Crystal record: HfZr3Ag8 (Immm)

HfZr3Ag8 was derived from TiPd2 (I4/mmm) by replacing Ti by Hf, then replacing 75% of the Hf by Zr in an ordered pattern, then replacing Pd by Ag.

We optimised the atoms and lattice with plane-wave r2SCAN, keeping the symmetry. For comparison we relaxed it with the hybrid HSE06, PBEsol and the machine-learned potential PET-OMAD-S.

Computing times, on virtual CPUs of a shared AMD EPYC server
Method | k-points | One run
r2SCAN | 7×7×7 | 1.8 min on 2 CPUs
PBEsol | 7×7×7 | 86 s on 1 CPU
HSE06 | 7×7×7 | 1.9 min on 16 CPUs
PET-OMAD-S | n/a | under 1 s on 1 CPU
One run is the wall time to compute the 12-atom cell from scratch, at fixed geometry with those k-points, plus any analysis of its bands, orbitals and charges, which differs between methods.

HSE06 tends to make a metal's bands too wide and its moments too large, so a GGA is often nearer to measurement. The density of states is a broadened average over interpolated bands, and can be 20% or more from the value at the Fermi level itself.

Orthorhombic, Immm (No. 71), with a = 4.994 Å, b = 9.005 Å, c = 9.993 Å
Zr 4i (0, 0, 0.250), 2b (1/2, 0, 0)
Hf 2d (0, 1/2, 0)
Ag 8l (0, 0.328, 0.248), 4g (0, 0.174, 0), 4h (0, 0.172, 1/2)

Property | Method and value
Formation energy (eV/atom) | r2SCAN gives −0.027, HSE06 gives −0.011, PBEsol gives −0.090, PET-OMAD-S gives −0.085
Volume per atom (Å³) | r2SCAN gives 18.73, HSE06 gives 18.85, PBEsol gives 18.20, PET-OMAD-S gives 18.18
Density of states within 0.4 eV of E_F (states/eV per atom) | r2SCAN gives 0.50, HSE06 gives 0.37, PBEsol gives 0.51
Highest phonon at Γ (cm⁻¹) | r2SCAN gives 196, PBEsol gives 201, PET-OMAD-S gives 194

It has no band gap in r2SCAN, and the states at the Fermi level are mainly Zr d. It has none in HSE06 either.

At 0 K, r2SCAN finds a vibration that is very soft or unstable.